Relaxed structures: ZrSn3SSe7

In ZrSn3SSe7, every Sn atom was replaced by Ti, Hf, W or Pt. Each began in the structure of ZrSn3SSe7, and the atoms and the lattice relaxed within its symmetry.

ZrSn3SSe7 (Cm), relaxed in r2SCAN+rVV10 (VASP):
{"group": "Cm", "cell": {"a": 25.625, "b": 3.801, "c": 6.616, "beta": 104.46}, "sites": [["S", "2a", 0.3076, 0, 0.6503], ["Se", "2a", 0.0634, 0, 0.3935], ["Se", "2a", 0.0637, 0.5, 0.8915], ["Se", "2a", 0.1875, 0, 0.8636], ["Se", "2a", 0.188, 0.5, 0.3439], ["Se", "2a", 0.3153, 0.5, 0.1441], ["Se", "2a", 0.4356, 0.5, 0.6038], ["Se", "2a", 0.4361, 0, 0.1009], ["Sn", "2a", 0, 0, 0.9984], ["Sn", "2a", 0.2471, 0.5, 0.7452], ["Sn", "2a", 0.4993, 0, 0.4966], ["Zr", "2a", 0.2564, 0, 0.2683]]}

ZrSn3SSe7 (Cm), relaxed in rev-vdW-DF2 (VASP):
{"group": "Cm", "cell": {"a": 25.12, "b": 3.817, "c": 6.68, "beta": 105.07}, "sites": [["S", "2a", 0.3089, 0, 0.6468], ["Se", "2a", 0.0663, 0, 0.3971], ["Se", "2a", 0.0667, 0.5, 0.8938], ["Se", "2a", 0.1849, 0, 0.8702], ["Se", "2a", 0.186, 0.5, 0.3378], ["Se", "2a", 0.3171, 0.5, 0.1469], ["Se", "2a", 0.4335, 0.5, 0.6022], ["Se", "2a", 0.434, 0, 0.0974], ["Sn", "2a", 0.0007, 0, 0.9992], ["Sn", "2a", 0.2457, 0.5, 0.7428], ["Sn", "2a", 0.4993, 0, 0.4964], ["Zr", "2a", 0.2571, 0, 0.2692]]}

ZrTi3SSe7 (Cm), relaxed in rev-vdW-DF2 (VASP):
{"group": "Cm", "cell": {"a": 24.831, "b": 3.565, "c": 6.171, "beta": 104.18}, "sites": [["S", "2a", 0.1907, 0.5, 0.04], ["Se", "2a", 0.0635, 0.5, 0.227], ["Se", "2a", 0.0643, 0, 0.7304], ["Se", "2a", 0.1805, 0, 0.5018], ["Se", "2a", 0.3144, 0.5, 0.472], ["Se", "2a", 0.3168, 0, 0.9937], ["Se", "2a", 0.4364, 0, 0.7686], ["Se", "2a", 0.437, 0.5, 0.2709], ["Ti", "2a", 0.0006, 0.5, 0.5003], ["Ti", "2a", 0.248, 0, 0.2452], ["Ti", "2a", 0.5, 0.5, 0.9985], ["Zr", "2a", 0.2477, 0.5, 0.7517]]}

ZrHf3SSe7 (Cm), relaxed in r2SCAN+rVV10 (VASP):
{"group": "Cm", "cell": {"a": 25.538, "b": 3.744, "c": 6.483, "beta": 104.7}, "sites": [["Hf", "2a", 0.2522, 0.5, 0.749], ["Hf", "2a", 0.4994, 0, 0.4996], ["Hf", "2a", 0.4999, 0.5, 0.9999], ["S", "2a", 0.3076, 0, 0.6448], ["Se", "2a", 0.0626, 0, 0.3966], ["Se", "2a", 0.0628, 0.5, 0.8958], ["Se", "2a", 0.1872, 0.5, 0.3558], ["Se", "2a", 0.1881, 0, 0.8531], ["Se", "2a", 0.3154, 0.5, 0.1452], ["Se", "2a", 0.4364, 0.5, 0.6039], ["Se", "2a", 0.4367, 0, 0.1028], ["Zr", "2a", 0.2517, 0, 0.2536]]}

ZrHf3SSe7 (Cm), relaxed in rev-vdW-DF2 (VASP):
{"group": "Cm", "cell": {"a": 25.354, "b": 3.728, "c": 6.453, "beta": 104.74}, "sites": [["Hf", "2a", 0.2523, 0.5, 0.7492], ["Hf", "2a", 0.4994, 0, 0.4995], ["Hf", "2a", 0.5, 0.5, 0.9999], ["S", "2a", 0.3089, 0, 0.6457], ["Se", "2a", 0.0642, 0, 0.3981], ["Se", "2a", 0.0644, 0.5, 0.8972], ["Se", "2a", 0.1857, 0.5, 0.3541], ["Se", "2a", 0.1867, 0, 0.8521], ["Se", "2a", 0.3168, 0.5, 0.1473], ["Se", "2a", 0.4349, 0.5, 0.6023], ["Se", "2a", 0.4352, 0, 0.101], ["Zr", "2a", 0.2516, 0, 0.2536]]}

ZrW3SSe7 (Cm), unstable to distortion according to a learned potential, relaxed in rev-vdW-DF2 (VASP):
{"group": "Cm", "cell": {"a": 26.17, "b": 3.379, "c": 5.973, "beta": 102.15}, "sites": [["S", "2a", 0.3105, 0, 0.9519], ["Se", "2a", 0.0537, 0.5, 0.2299], ["Se", "2a", 0.072, 0, 0.7373], ["Se", "2a", 0.1838, 0.5, 0.0035], ["Se", "2a", 0.186, 0, 0.5211], ["Se", "2a", 0.3198, 0.5, 0.4866], ["Se", "2a", 0.4265, 0, 0.7806], ["Se", "2a", 0.4448, 0.5, 0.2868], ["W", "2a", 0.0022, 0.5, 0.5715], ["W", "2a", 0.2517, 0.5, 0.7455], ["W", "2a", 0.4963, 0.5, 0.9456], ["Zr", "2a", 0.2527, 0, 0.2397]]}

ZrPt3SSe7 (Cm), relaxed in rev-vdW-DF2 (VASP):
{"group": "Cm", "cell": {"a": 23.005, "b": 3.733, "c": 6.341, "beta": 105.52}, "sites": [["Pt", "2a", 0.2543, 0.5, 0.7237], ["Pt", "2a", 0.4976, 0, 0.5013], ["Pt", "2a", 0.4993, 0.5, 0.0029], ["S", "2a", 0.3203, 0, 0.6662], ["Se", "2a", 0.0578, 0, 0.3988], ["Se", "2a", 0.06, 0.5, 0.8943], ["Se", "2a", 0.1737, 0.5, 0.336], ["Se", "2a", 0.1938, 0, 0.8352], ["Se", "2a", 0.3157, 0.5, 0.13], ["Se", "2a", 0.4371, 0.5, 0.6071], ["Se", "2a", 0.439, 0, 0.1078], ["Zr", "2a", 0.2516, 0, 0.2967]]}

ZrTi3SSe7 (Cm), held on the lattice of ZrSn3SSe7, relaxed in r2SCAN+rVV10 (VASP):
{"group": "Cm", "cell": {"a": 25.623, "b": 3.801, "c": 6.617, "beta": 104.48}, "sites": [["S", "2a", 0.3026, 0, 0.6492], ["Se", "2a", 0.0567, 0, 0.3868], ["Se", "2a", 0.0575, 0.5, 0.8891], ["Se", "2a", 0.1898, 0.5, 0.3694], ["Se", "2a", 0.1917, 0, 0.8535], ["Se", "2a", 0.3124, 0.5, 0.1304], ["Se", "2a", 0.4423, 0.5, 0.608], ["Se", "2a", 0.4433, 0, 0.1105], ["Ti", "2a", 0.0043, 0.5, 0.5105], ["Ti", "2a", 0.2512, 0.5, 0.748], ["Ti", "2a", 0.4956, 0.5, 0.9866], ["Zr", "2a", 0.2526, 0, 0.258]]}

ZrTi3SSe7 (Cm), held on the lattice of ZrSn3SSe7, relaxed in rev-vdW-DF2 (VASP):
{"group": "Cm", "cell": {"a": 25.153, "b": 3.818, "c": 6.674, "beta": 105.13}, "sites": [["S", "2a", 0.3033, 0, 0.6506], ["Se", "2a", 0.0577, 0, 0.3901], ["Se", "2a", 0.0591, 0.5, 0.8928], ["Se", "2a", 0.1882, 0.5, 0.3674], ["Se", "2a", 0.1902, 0, 0.8518], ["Se", "2a", 0.3138, 0.5, 0.1333], ["Se", "2a", 0.4408, 0.5, 0.6048], ["Se", "2a", 0.4426, 0, 0.1086], ["Ti", "2a", 0.0063, 0.5, 0.5169], ["Ti", "2a", 0.2519, 0.5, 0.7476], ["Ti", "2a", 0.4937, 0.5, 0.9797], ["Zr", "2a", 0.2522, 0, 0.2564]]}
